Ge2BiGaTe5 (P3m1)

This crystal was built from Ge2SbGaTe5 (P3m1; itself made from Ge2Sb2Te5 by substitution) by replacing Sb by Bi.

How was it computed?
The DFT code relaxed the cell in rVV10, with the DFT code's soft PAW datasets, plane waves to 420 eV, Gaussian smearing of 0.1 eV.

Computing times, on virtual CPUs of a shared Intel Xeon (Granite Rapids) server
Method | k-points | One run
rVV10 | 9×9×2 | 2.4 min on 1 CPU
r2SCAN | 9×9×2 | 73 s on 1 CPU
One run is the wall time to compute the 9-atom cell from scratch, at fixed geometry with those k-points, plus any analysis of its bands, orbitals and charges, which differs between methods.

A machine-learned potential finds that this structure, once disturbed, distorts and gains at least 10 meV per atom. The geometry comes from the rVV10 functional, which tends to make lattice constants too large, by up to about 3%.

What does the calculation predict?
Property | rVV10
Formation energy (eV/atom) | −0.136
Volume per atom (Å³) | 30.51

It has no band gap in rVV10.

Where are the atoms?
{"space_group": "P3m1 (No. 156)", "abc_angstrom": [4.303, 4.303, 17.125], "angles": [90, 90, 120], "sites": [["Ga", "1a", 0, 0, 0.3255], ["Ge", "1b", 0.3333, 0.6667, 0.9043], ["Ge", "1c", 0.6667, 0.3333, 0.1119], ["Bi", "1a", 0, 0, 0.6747], ["Te", "1a", 0, 0, 0.0042], ["Te", "1c", 0.6667, 0.3333, 0.8016], ["Te", "1b", 0.3333, 0.6667, 0.207], ["Te", "1b", 0.3333, 0.6667, 0.5672], ["Te", "1c", 0.6667, 0.3333, 0.4036]]}

Ga has 6 Te at 2.82 to 3.21 Å; Ge has 6 Te at 2.97 to 3.09 Å; Bi has 6 Te at 3.09 to 3.30 Å.